Relaxed structures: HfGeO4

In HfGeO4, one Hf atom in 4 was replaced by Na, Ag or Pb. All runs used one cell of 24 atoms, in which the atoms and the lattice relaxed.

HfGeO4 (started in C2/c), relaxed in HSE06 (VASP):
{"group": "I4_1/a", "origin": 2, "cell": {"a": 4.837, "c": 10.451}, "sites": [["Ge", "4a", 0, 0.25, 0.125], ["Hf", "4b", 0, 0.25, 0.625], ["O", "16f", 0.1727, 0.0187, 0.793]]}

Na substituting for Hf in HfGeO4 (C2/c), 1 in 4, spin-polarized, relaxed in r2SCAN (VASP):
24
Lattice="-2.5686 2.4626 5.2536 2.5686 -2.4626 5.2536 4.8757 4.6719 0" pbc="T T T"
Ge 2.338 2.103 0.247
O 1.395 0.908 1.534
O 3.953 3.902 1.852
Hf 4.941 2.273 2.628
Na -0.065 2.399 2.691
O 1.666 -1.368 3.461
O 3.341 1.241 3.461
O 1.903 3.612 3.592
O 2.842 5.859 3.592
O 0.989 1.158 4.329
O 4.121 3.47 4.48
Hf 2.426 2.359 5.248
Hf 2.319 7.111 5.248
Ge 0.1 0.233 5.501
O 1.307 3.929 6.083
O 3.438 5.542 6.083
O 4.004 1.056 6.151
O 5.879 3.49 6.151
O 1.043 1.428 6.787
O 3.361 3.106 7.106
Ge 4.941 2.273 7.447
Ge -0.065 2.399 7.846
O 1.448 1.178 9.582
O 3.193 3.538 9.734

Na substituting for Hf in HfGeO4 (C2/c), 1 in 4, spin-polarized, relaxed in PBEsol (VASP) (doubtful: it relaxed to a cell whose proportions differ from the given one's by over 8%):
24
Lattice="-2.5347 2.4843 5.1916 2.5347 -2.4843 5.1916 4.8507 4.7542 0" pbc="T T T"
Ge 2.384 2.276 0.154
O 1.359 0.89 1.504
O 3.928 3.965 1.831
Hf 4.905 2.323 2.629
Na -0.055 2.431 2.622
O 1.645 -1.35 3.449
O 3.315 1.243 3.449
O 1.859 3.601 3.56
O 2.882 6.015 3.56
O 0.951 1.132 4.268
O 4.054 3.469 4.4
Hf 2.397 2.37 5.19
Hf -2.506 2.492 5.19
Ge 0.041 0.101 5.345
O 1.3 4.004 6.035
O 3.441 5.611 6.035
O 3.927 1.072 6.112
O 5.884 3.575 6.112
O 1.067 1.487 6.695
O 3.348 3.166 7.022
Ge 4.905 2.323 7.452
Ge -0.055 2.431 7.739
O 1.474 1.246 9.46
O 3.222 3.662 9.591

Na substituting for Hf in HfGeO4 (C2/c), 1 in 4, spin-polarized, relaxed in HSE06 (VASP):
24
Lattice="-2.5675 2.4496 5.2743 2.5675 -2.4496 5.2743 4.8851 4.6592 0" pbc="T T T"
Ge 2.318 2.069 0.281
O 1.395 0.899 1.555
O 3.953 3.887 1.839
Na -0.062 2.39 2.721
O 1.665 -1.364 3.46
O 3.345 1.244 3.46
O 1.922 3.636 3.604
O 2.838 5.802 3.604
O 1.004 1.17 4.377
O 4.142 3.477 4.489
Hf 2.44 2.368 5.264
Hf 2.32 7.071 5.264
Ge 0.124 0.26 5.555
O 1.304 3.916 6.103
O 3.457 5.523 6.103
O 4.017 1.058 6.16
O 5.878 3.482 6.16
O 1.047 1.43 6.829
O 3.375 3.102 7.113
Ge 4.948 2.27 7.457
Ge -0.062 2.39 7.885
Hf 2.38 4.719 7.886
O 1.439 1.16 9.652
O 3.186 3.512 9.764

Ag substituting for Hf in HfGeO4 (C2/c), 1 in 4, spin-polarized, relaxed in r2SCAN (VASP):
24
Lattice="-2.4471 2.4191 5.3217 2.4471 -2.4191 5.3217 4.8732 4.817 0" pbc="T T T"
O 1.124 0.871 1.753
O 3.778 3.948 1.771
Hf 4.878 2.403 2.665
Ag -0.005 2.414 3.004
O 1.603 -1.303 3.498
O 3.281 1.292 3.498
O 1.625 3.552 3.534
O 3.238 6.092 3.534
O 3.965 3.524 4.404
O 0.884 1.219 4.528
Hf 2.405 -2.356 5.335
Hf 2.479 2.346 5.335
Ge 4.789 4.785 5.351
Ge 0.074 4.86 5.351
O 1.14 -0.989 6.141
O 3.744 0.979 6.141
O 1.338 3.95 6.184
O 3.524 5.695 6.184
O 1.312 1.538 7.075
O 3.532 3.277 7.092
Ge 4.878 2.403 7.838
Ge -0.005 2.414 7.93
O 3.344 3.702 9.726
O 1.553 1.19 9.85

Ag substituting for Hf in HfGeO4 (C2/c), 1 in 4, spin-polarized, relaxed in PBEsol (VASP) (doubtful: it relaxed to a cell whose proportions differ from the given one's by over 8%):
24
Lattice="-2.4514 2.4172 5.2906 2.4514 -2.4172 5.2906 4.8718 4.8031 0" pbc="T T T"
O 1.122 0.887 1.732
O 3.789 3.929 1.749
Hf 4.88 2.394 2.654
Ag -0.008 2.409 2.987
O 1.602 -1.3 3.489
O 3.285 1.284 3.489
O 1.622 3.549 3.524
O 3.234 6.073 3.524
O 3.964 3.513 4.367
O 0.89 1.215 4.494
Hf 2.408 -2.36 5.296
Hf 2.479 2.344 5.296
Ge 0.07 4.849 5.325
Ge 4.787 4.773 5.325
O 1.124 -1.012 6.125
O 3.764 0.996 6.125
O 1.333 3.93 6.163
O 3.523 5.692 6.163
O 1.314 1.514 7.023
O 3.519 3.276 7.039
Ge 4.88 2.394 7.769
Ge -0.008 2.409 7.872
O 3.344 3.691 9.657
O 1.546 1.187 9.785

Ag substituting for Hf in HfGeO4 (C2/c), 1 in 4, spin-polarized, relaxed in HSE06 (VASP):
24
Lattice="-2.4405 2.4089 5.32 2.4405 -2.4089 5.32 4.8553 4.7918 0" pbc="T T T"
O 1.11 0.875 1.776
O 3.754 3.924 1.767
Hf 4.862 2.389 2.668
Ag -0.006 2.402 3.033
O 1.602 -1.293 3.497
O 3.266 1.28 3.497
O 1.6 3.525 3.512
O 3.242 6.072 3.512
O 3.942 3.515 4.396
O 0.865 1.221 4.532
Hf 2.392 -2.342 5.337
Hf 2.476 2.329 5.337
Ge 0.08 4.842 5.351
Ge 4.763 4.755 5.351
O 1.132 -0.982 6.127
O 3.736 0.969 6.127
O 1.328 3.926 6.18
O 3.515 5.671 6.18
O 1.317 1.521 7.096
O 3.529 3.263 7.087
Ge 4.862 2.389 7.827
Ge -0.006 2.402 7.921
O 3.341 3.672 9.716
O 1.562 1.175 9.852

Pb substituting for Hf in HfGeO4 (C2/c), 1 in 4, relaxed in r2SCAN (VASP):
24
Lattice="-2.4312 2.4325 5.319 2.4312 -2.4325 5.319 4.8692 4.8718 0" pbc="T T T"
Hf 4.854 4.858 0.001
O 1.148 0.807 1.75
O 3.757 4.024 1.804
Ge 2.433 0.002 2.69
Hf 4.868 2.438 2.661
O 1.595 -1.334 3.507
O 3.27 1.338 3.507
O 1.614 3.602 3.583
O 3.258 6.138 3.583
O 4.027 3.552 4.449
O 0.897 1.271 4.487
Hf 2.45 2.45 5.32
Ge 0.029 4.869 5.314
Ge 4.844 4.871 5.314
O 1.255 -0.9 6.156
O 3.61 0.903 6.156
O 1.331 4.034 6.183
O 3.542 5.707 6.183
O 1.286 1.629 7.069
O 3.547 3.284 7.123
Pb 2.433 0.002 7.975
Ge 4.868 2.438 7.954
O 1.538 1.165 9.806
O 3.277 3.756 9.768

Pb substituting for Hf in HfGeO4 (C2/c), 1 in 4, relaxed in PBEsol (VASP) (doubtful: it relaxed to a cell whose proportions differ from the given one's by over 8%):
24
Lattice="-2.4297 2.4313 5.2987 2.4297 -2.4313 5.2987 4.8675 4.8708 0" pbc="T T T"
O 1.152 0.809 1.727
O 3.759 4.019 1.787
Ge 2.432 0.002 2.684
Hf 4.866 2.437 2.651
O 1.591 -1.338 3.503
O 3.273 1.342 3.503
O 1.609 3.607 3.585
O 3.263 6.13 3.585
O 4.023 3.549 4.422
O 0.908 1.266 4.458
Hf 7.279 2.424 5.299
Hf 2.452 2.451 5.299
Ge 0.032 4.864 5.293
Ge 4.839 4.874 5.293
O 1.248 -0.908 6.143
O 3.616 0.912 6.143
O 1.334 4.028 6.171
O 3.537 5.71 6.171
O 1.282 1.626 7.026
O 3.542 3.288 7.086
Pb 2.432 0.002 7.943
Ge 4.866 2.437 7.919
O 3.279 3.757 9.721
O 1.525 1.17 9.756

Pb substituting for Hf in HfGeO4 (C2/c), 1 in 4, relaxed in HSE06 (VASP):
24
Lattice="-2.4241 2.4247 5.3036 2.4241 -2.4247 5.3036 4.8536 4.8549 0" pbc="T T T"
O 1.139 0.808 1.758
O 3.739 4.013 1.796
Ge 2.425 0.001 2.678
Pb 0.001 2.426 2.651
Hf 4.852 2.429 2.652
O 1.593 -1.324 3.498
O 3.258 1.326 3.498
O 1.608 3.582 3.559
O 3.248 6.125 3.559
O 4.015 3.546 4.434
O 0.883 1.271 4.475
Hf 2.442 2.439 5.304
Hf 7.263 2.419 5.304
Ge 0.024 4.853 5.3
Ge 4.832 4.854 5.3
O 1.257 -0.887 6.139
O 3.594 0.89 6.139
O 1.32 4.021 6.165
O 3.536 5.686 6.165
O 1.288 1.619 7.061
O 3.541 3.269 7.1
Ge 4.852 2.429 7.933
O 3.265 3.736 9.738
O 1.544 1.156 9.779
